Relaxed structures: In3Al2PAs4

In In3Al2PAs4, a fraction x of the In atoms was replaced by Ga. Every composition used one cell of 10 atoms with 3 of these sites, and the atoms and the lattice relaxed.

Ga3Al2PAs4 (Cm), relaxed in PBE (VASP):
{"group": "Cm", "cell": {"a": 13.349, "b": 4.03, "c": 9.857, "beta": 119.53}, "sites": [["Al", "2a", 0.0985, 0.5, 0.151], ["Al", "2a", 0.2008, 0, 0.5578], ["As", "2a", 0.102, 0.5, 0.4046], ["As", "2a", 0.2977, 0.5, 0.1955], ["As", "2a", 0.4009, 0, 0.6015], ["As", "2a", 0.4991, 0.5, 0.9989], ["Ga", "2a", 0.0059, 0, 0.7509], ["Ga", "2a", 0.2954, 0.5, 0.9415], ["Ga", "2a", 0.3991, 0, 0.3484], ["P", "2a", 0.2005, 0, 0.7998]]}
